CaPdSnGe (R3m)

This crystal was derived from CaPdGaGe (R3m) by replacing Ga by Sn.

Method
r2SCAN: meta-GGA DFT (VASP), gave the structure
PBEsol: plane-wave DFT (VASP), relaxed for itself
PET-MAD-S 1.6: machine-learned potential, relaxed for itself
vdW-DF2: plane-wave DFT (VASP), relaxed for itself

Computing times, on virtual CPUs of a shared AMD EPYC server
Method | k-points | One run
r2SCAN (VASP) | 11×11×11 | not given
r2SCAN (GPAW) | 11×11×11 | 7.1 min on 8 CPUs
PBEsol (VASP) | 11×11×11 | not given
vdW-DF2 (VASP) | 11×11×11 | not given
revTPSS (VASP) | 11×11×11 | not given
PET-MAD-S 1.6 | n/a | under 1 s on 1 CPU
One run is the wall time to compute the 4-atom cell from scratch, at fixed geometry with those k-points, plus any analysis of its bands, orbitals and charges, which differs between methods.

The Fermi velocity is from interpolated bands, which at times puts it 10 to 20% too low. vdW-DF2 is the second nonlocal van der Waals functional, made for molecules. The density of states is a broadened average over interpolated bands, and can be 20% or more from the value at the Fermi level itself.

Properties
Property | Method and value
Formation energy (eV/atom) | r2SCAN gives −0.528, PBEsol gives −0.546, PET-MAD-S 1.6 gives −0.537, vdW-DF2 gives −0.450
Volume per atom (Å³) | r2SCAN gives 23.62, PBEsol gives 22.91, PET-MAD-S 1.6 gives 23.77, vdW-DF2 gives 26.05
Bulk modulus (GPa) | PET-MAD-S 1.6 gives 61
Density of states at E_F (states/eV per atom) | r2SCAN gives 0.38, PBEsol gives 0.42, vdW-DF2 gives 0.47
Mean Fermi velocity (10⁵ m/s) | r2SCAN gives 5.7, PBEsol gives 5.3, vdW-DF2 gives 5.1

It has no band gap in r2SCAN.

Stability
At 0 K, PET-MAD-S 1.6 finds no imaginary vibration in a supercell of 32 atoms.

Structure
The crystal is trigonal (R3m). Its primitive cell in fractional coordinates:
a, b, c = 4.405, 4.405, 6.17 Å; α, β, γ = 110.92°, 110.92°, 60°
Ca 0.9939 0.9939 0.9816
Sn 0.4462 0.4462 0.3385
Ge 0.2121 0.2121 0.6364
Pd 0.8208 0.8208 0.4625